Crystal record: Fe2CoGa3 (P4/mmm)

Fe2CoGa3 was modelled from Fe2CoAl3 (P4/mmm) by replacing Al by Ga.

How was it computed?
We optimised the atoms and lattice with plane-wave PBEsol in VASP, keeping the symmetry. For comparison we relaxed it with the machine-learned potential SevenNet-0 and SOGGA (VASP).

Computing times, on virtual CPUs of a shared AMD EPYC server
Method | k-points | One run
PBEsol (VASP) | 12×12×4 | not given
SOGGA (VASP) | 12×12×4 | not given
SevenNet-0 | n/a | under 1 s on 1 CPU
PBEsol+DMFT (w2dynamics) | 18×18×6 | 12 min on 8 CPUs
One run is the wall time to compute the 6-atom cell from scratch, at fixed geometry with those k-points, plus any analysis of its bands, orbitals and charges, which differs between methods. DMFT's k-points and times are for primitive cells, which can have fewer atoms, and one run covers its bands and all the iterations of its loop.

Optical values are for the mean permittivity over polarisations, from direct transitions, broadened by 0.1 eV or more, and lack excitons, local fields and phonons. They have a k-mesh of their own (26×26×10), which can leave them a few per cent off. Free electrons have Gaussian fillings of 0.2 eV here, and an assumed damping of 0.1 eV. In tests on known metals, the reflectance of orange or red light was typically 5 points off, but up to 30 in coloured ones such as copper and gold. SOGGA is a GGA for solids, which keeps the gradient expansion to second order. Bulk Fe2CoGa3 was computed with parallel spins. At its relaxed geometry under PBEsol, one antiparallel start ends about 25 meV per magnetic atom higher, and no other order was tried.

Where are the atoms?
data_Fe2CoGa3
_symmetry_space_group_name_H-M 'P4/mmm'
_symmetry_Int_Tables_number 123
_cell_length_a 2.849
_cell_length_b 2.849
_cell_length_c 8.54
_cell_angle_alpha 90
_cell_angle_beta 90
_cell_angle_gamma 90
loop_
_atom_site_label
_atom_site_fract_x
_atom_site_fract_y
_atom_site_fract_z
Ga1 0.5 0.5 0.5
Ga2 0.5 0.5 0.1669
Fe1 0 0 0.3336
Co1 0 0 0

What is known of its stability?
At 0 K, SevenNet-0 finds no imaginary vibration in a supercell of 24 atoms.

What does the calculation predict?
Property | Method and value
Formation energy (eV/atom) | PBEsol gives −0.216, SevenNet-0 gives −0.186, SOGGA gives −0.253
Spin moment per atom (μB) | PBEsol gives 0.18, SOGGA gives 0.18
Volume per atom (Å³) | PBEsol gives 11.55, SevenNet-0 gives 12.21, SOGGA gives 11.46
Reflectance at 589 nm (%) | PBEsol gives 50.8, SOGGA gives 50.6
Refractive index at 589 nm | PBEsol gives 2.64, SOGGA gives 2.61

It has no band gap in PBEsol, and the states at the Fermi level are mainly Fe d. r2SCAN in the program VASP has no result, as it relaxes the crystal to another structure. The hybrid HSE06 in the program VASP has no result, as it failed a test of convergence. Dynamical mean-field theory (PBEsol+DMFT in w2dynamics; U = 7.3 eV and J = 0.88 eV on Co d; U = 6.6 eV and J = 0.82 eV on Fe d) describes the paramagnet at 600 K. Such results depend on U and J. The paramagnet is a Fermi liquid. It has a mass enhancement of 1.8 and no large unscreened d moment.